Relaxed structures: Sn7Ge3Si2

In Sn7Ge3Si2, a fraction x of the Si atoms was replaced by Pb. Every composition used one cell of 12 atoms with 2 of these sites, and the atoms and the lattice relaxed.

Sn7Ge3Si2 (P3m1), relaxed in r2SCAN (our DFT code):
{"group": "P3m1", "cell": {"a": 4.358, "c": 21.43}, "sites": [["Ge", "1b", "1/3", "2/3", 0.1426], ["Ge", "1b", "1/3", "2/3", 0.2575], ["Ge", "1c", "2/3", "1/3", 0.4225], ["Si", "1a", 0, 0, 0.4539], ["Si", "1a", 0, 0, 0.5636], ["Sn", "1a", 0, 0, 0.102], ["Sn", "1a", 0, 0, 0.9698], ["Sn", "1b", "1/3", "2/3", 0.602], ["Sn", "1b", "1/3", "2/3", 0.7342], ["Sn", "1c", "2/3", "1/3", 0.2981], ["Sn", "1c", "2/3", "1/3", 0.7863], ["Sn", "1c", "2/3", "1/3", 0.9175]]}

Sn7Ge3Si2 (P3m1), relaxed in PBEsol (our DFT code):
{"group": "P3m1", "cell": {"a": 4.34, "c": 21.396}, "sites": [["Ge", "1b", "1/3", "2/3", 0.1431], ["Ge", "1b", "1/3", "2/3", 0.2581], ["Ge", "1c", "2/3", "1/3", 0.4232], ["Si", "1a", 0, 0, 0.4532], ["Si", "1a", 0, 0, 0.563], ["Sn", "1a", 0, 0, 0.1025], ["Sn", "1a", 0, 0, 0.9706], ["Sn", "1b", "1/3", "2/3", 0.601], ["Sn", "1b", "1/3", "2/3", 0.7331], ["Sn", "1c", "2/3", "1/3", 0.2988], ["Sn", "1c", "2/3", "1/3", 0.7863], ["Sn", "1c", "2/3", "1/3", 0.917]]}

Sn7Ge3Si2 (P3m1), relaxed in optPBE-vdW (VASP):
{"group": "P3m1", "cell": {"a": 4.423, "c": 21.81}, "sites": [["Ge", "1b", "1/3", "2/3", 0.1432], ["Ge", "1b", "1/3", "2/3", 0.2581], ["Ge", "1c", "2/3", "1/3", 0.4232], ["Si", "1a", 0, 0, 0.4539], ["Si", "1a", 0, 0, 0.5628], ["Sn", "1a", 0, 0, 0.1025], ["Sn", "1a", 0, 0, 0.9704], ["Sn", "1b", "1/3", "2/3", 0.6009], ["Sn", "1b", "1/3", "2/3", 0.7331], ["Sn", "1c", "2/3", "1/3", 0.2989], ["Sn", "1c", "2/3", "1/3", 0.7861], ["Sn", "1c", "2/3", "1/3", 0.917]]}

Sn7Ge3Si2 (P3m1), relaxed in HSE06 (our DFT code):
{"group": "P3m1", "cell": {"a": 4.353, "c": 21.406}, "sites": [["Ge", "1b", "1/3", "2/3", 0.142], ["Ge", "1b", "1/3", "2/3", 0.2573], ["Ge", "1c", "2/3", "1/3", 0.4226], ["Si", "1a", 0, 0, 0.4544], ["Si", "1a", 0, 0, 0.5643], ["Sn", "1a", 0, 0, 0.1011], ["Sn", "1a", 0, 0, 0.9691], ["Sn", "1b", "1/3", "2/3", 0.6027], ["Sn", "1b", "1/3", "2/3", 0.7347], ["Sn", "1c", "2/3", "1/3", 0.2981], ["Sn", "1c", "2/3", "1/3", 0.7863], ["Sn", "1c", "2/3", "1/3", 0.9174]]}

Sn7Ge3Si2 (P3m1), relaxed in HSE12 (our DFT code):
{"group": "P3m1", "cell": {"a": 4.341, "c": 21.349}, "sites": [["Ge", "1b", "1/3", "2/3", 0.1419], ["Ge", "1b", "1/3", "2/3", 0.2572], ["Ge", "1c", "2/3", "1/3", 0.4225], ["Si", "1a", 0, 0, 0.4545], ["Si", "1a", 0, 0, 0.5644], ["Sn", "1a", 0, 0, 0.1009], ["Sn", "1a", 0, 0, 0.969], ["Sn", "1b", "1/3", "2/3", 0.6029], ["Sn", "1b", "1/3", "2/3", 0.7349], ["Sn", "1c", "2/3", "1/3", 0.2981], ["Sn", "1c", "2/3", "1/3", 0.7863], ["Sn", "1c", "2/3", "1/3", 0.9174]]}

Sn7Ge3Si2 (P3m1), relaxed in LDA (SIESTA):
{"group": "P3m1", "cell": {"a": 4.325, "c": 21.277}, "sites": [["Ge", "1b", "1/3", "2/3", 0.1424], ["Ge", "1b", "1/3", "2/3", 0.258], ["Ge", "1c", "2/3", "1/3", 0.4233], ["Si", "1a", 0, 0, 0.4535], ["Si", "1a", 0, 0, 0.5636], ["Sn", "1a", 0, 0, 0.1018], ["Sn", "1a", 0, 0, 0.97], ["Sn", "1b", "1/3", "2/3", 0.6016], ["Sn", "1b", "1/3", "2/3", 0.7337], ["Sn", "1c", "2/3", "1/3", 0.2987], ["Sn", "1c", "2/3", "1/3", 0.7863], ["Sn", "1c", "2/3", "1/3", 0.9171]]}

Sn7Ge3PbSi (P3m1), relaxed in PBEsol (our DFT code):
{"group": "P3m1", "cell": {"a": 4.431, "c": 21.8}, "sites": [["Ge", "1b", "1/3", "2/3", 0.1374], ["Ge", "1b", "1/3", "2/3", 0.2507], ["Ge", "1c", "2/3", "1/3", 0.4106], ["Pb", "1a", 0, 0, 0.4529], ["Si", "1a", 0, 0, 0.5761], ["Sn", "1a", 0, 0, 0.099], ["Sn", "1a", 0, 0, 0.9693], ["Sn", "1b", "1/3", "2/3", 0.6118], ["Sn", "1b", "1/3", "2/3", 0.7419], ["Sn", "1c", "2/3", "1/3", 0.2891], ["Sn", "1c", "2/3", "1/3", 0.791], ["Sn", "1c", "2/3", "1/3", 0.92]]}

Sn7Ge3PbSi (P3m1), relaxed in optPBE-vdW (VASP):
{"group": "P3m1", "cell": {"a": 4.52, "c": 22.247}, "sites": [["Ge", "1b", "1/3", "2/3", 0.1374], ["Ge", "1b", "1/3", "2/3", 0.2505], ["Ge", "1c", "2/3", "1/3", 0.4104], ["Pb", "1a", 0, 0, 0.453], ["Si", "1a", 0, 0, 0.5764], ["Sn", "1a", 0, 0, 0.0988], ["Sn", "1a", 0, 0, 0.9691], ["Sn", "1b", "1/3", "2/3", 0.612], ["Sn", "1b", "1/3", "2/3", 0.7422], ["Sn", "1c", "2/3", "1/3", 0.2892], ["Sn", "1c", "2/3", "1/3", 0.791], ["Sn", "1c", "2/3", "1/3", 0.92]]}

Sn7Ge3PbSi (P3m1), relaxed in HSE06 (our DFT code):
{"group": "P3m1", "cell": {"a": 4.443, "c": 21.802}, "sites": [["Ge", "1b", "1/3", "2/3", 0.1371], ["Ge", "1b", "1/3", "2/3", 0.2507], ["Ge", "1c", "2/3", "1/3", 0.4108], ["Pb", "1a", 0, 0, 0.4529], ["Si", "1a", 0, 0, 0.5761], ["Sn", "1a", 0, 0, 0.0986], ["Sn", "1a", 0, 0, 0.9686], ["Sn", "1b", "1/3", "2/3", 0.6124], ["Sn", "1b", "1/3", "2/3", 0.7427], ["Sn", "1c", "2/3", "1/3", 0.2891], ["Sn", "1c", "2/3", "1/3", 0.7909], ["Sn", "1c", "2/3", "1/3", 0.9202]]}

Sn7Ge3PbSi (P3m1), relaxed in HSE12 (our DFT code):
{"group": "P3m1", "cell": {"a": 4.429, "c": 21.745}, "sites": [["Ge", "1b", "1/3", "2/3", 0.1371], ["Ge", "1b", "1/3", "2/3", 0.2506], ["Ge", "1c", "2/3", "1/3", 0.4109], ["Pb", "1a", 0, 0, 0.4529], ["Si", "1a", 0, 0, 0.5761], ["Sn", "1a", 0, 0, 0.0984], ["Sn", "1a", 0, 0, 0.9685], ["Sn", "1b", "1/3", "2/3", 0.6126], ["Sn", "1b", "1/3", "2/3", 0.7428], ["Sn", "1c", "2/3", "1/3", 0.2891], ["Sn", "1c", "2/3", "1/3", 0.7909], ["Sn", "1c", "2/3", "1/3", 0.9202]]}

Sn7Ge3PbSi (P3m1), relaxed in LDA (SIESTA):
{"group": "P3m1", "cell": {"a": 4.414, "c": 21.676}, "sites": [["Ge", "1b", "1/3", "2/3", 0.1369], ["Ge", "1b", "1/3", "2/3", 0.2507], ["Ge", "1c", "2/3", "1/3", 0.4107], ["Pb", "1a", 0, 0, 0.4531], ["Si", "1a", 0, 0, 0.5766], ["Sn", "1a", 0, 0, 0.0986], ["Sn", "1a", 0, 0, 0.9688], ["Sn", "1b", "1/3", "2/3", 0.6122], ["Sn", "1b", "1/3", "2/3", 0.7423], ["Sn", "1c", "2/3", "1/3", 0.289], ["Sn", "1c", "2/3", "1/3", 0.791], ["Sn", "1c", "2/3", "1/3", 0.9201]]}

Sn7Ge3Pb2 (P3m1), relaxed in r2SCAN (our DFT code):
{"group": "P3m1", "cell": {"a": 4.531, "c": 22.352}, "sites": [["Ge", "1b", "1/3", "2/3", 0.1344], ["Ge", "1b", "1/3", "2/3", 0.2453], ["Ge", "1c", "2/3", "1/3", 0.401], ["Pb", "1a", 0, 0, 0.4405], ["Pb", "1a", 0, 0, 0.5745], ["Sn", "1a", 0, 0, 0.0981], ["Sn", "1a", 0, 0, 0.9708], ["Sn", "1b", "1/3", "2/3", 0.6264], ["Sn", "1b", "1/3", "2/3", 0.7529], ["Sn", "1c", "2/3", "1/3", 0.2817], ["Sn", "1c", "2/3", "1/3", 0.7987], ["Sn", "1c", "2/3", "1/3", 0.9256]]}

Sn7Ge3Pb2 (P3m1), relaxed in PBEsol (our DFT code):
{"group": "P3m1", "cell": {"a": 4.509, "c": 22.323}, "sites": [["Ge", "1b", "1/3", "2/3", 0.1343], ["Ge", "1b", "1/3", "2/3", 0.2453], ["Ge", "1c", "2/3", "1/3", 0.4008], ["Pb", "1a", 0, 0, 0.4403], ["Pb", "1a", 0, 0, 0.5739], ["Sn", "1a", 0, 0, 0.0982], ["Sn", "1a", 0, 0, 0.9712], ["Sn", "1b", "1/3", "2/3", 0.6268], ["Sn", "1b", "1/3", "2/3", 0.7529], ["Sn", "1c", "2/3", "1/3", 0.2816], ["Sn", "1c", "2/3", "1/3", 0.7991], ["Sn", "1c", "2/3", "1/3", 0.9256]]}

Sn7Ge3Pb2 (P3m1), relaxed in HSE06 (our DFT code):
{"group": "P3m1", "cell": {"a": 4.529, "c": 22.28}, "sites": [["Ge", "1b", "1/3", "2/3", 0.1342], ["Ge", "1b", "1/3", "2/3", 0.2456], ["Ge", "1c", "2/3", "1/3", 0.4018], ["Pb", "1a", 0, 0, 0.4413], ["Pb", "1a", 0, 0, 0.575], ["Sn", "1a", 0, 0, 0.0978], ["Sn", "1a", 0, 0, 0.9703], ["Sn", "1b", "1/3", "2/3", 0.6259], ["Sn", "1b", "1/3", "2/3", 0.7527], ["Sn", "1c", "2/3", "1/3", 0.282], ["Sn", "1c", "2/3", "1/3", 0.7982], ["Sn", "1c", "2/3", "1/3", 0.9252]]}

Sn7Ge3Pb2 (P3m1), relaxed in LDA (SIESTA):
{"group": "P3m1", "cell": {"a": 4.491, "c": 22.184}, "sites": [["Ge", "1b", "1/3", "2/3", 0.1339], ["Ge", "1b", "1/3", "2/3", 0.2454], ["Ge", "1c", "2/3", "1/3", 0.4012], ["Pb", "1a", 0, 0, 0.4408], ["Pb", "1a", 0, 0, 0.5743], ["Sn", "1a", 0, 0, 0.0979], ["Sn", "1a", 0, 0, 0.9708], ["Sn", "1b", "1/3", "2/3", 0.6268], ["Sn", "1b", "1/3", "2/3", 0.753], ["Sn", "1c", "2/3", "1/3", 0.2817], ["Sn", "1c", "2/3", "1/3", 0.7989], ["Sn", "1c", "2/3", "1/3", 0.9255]]}
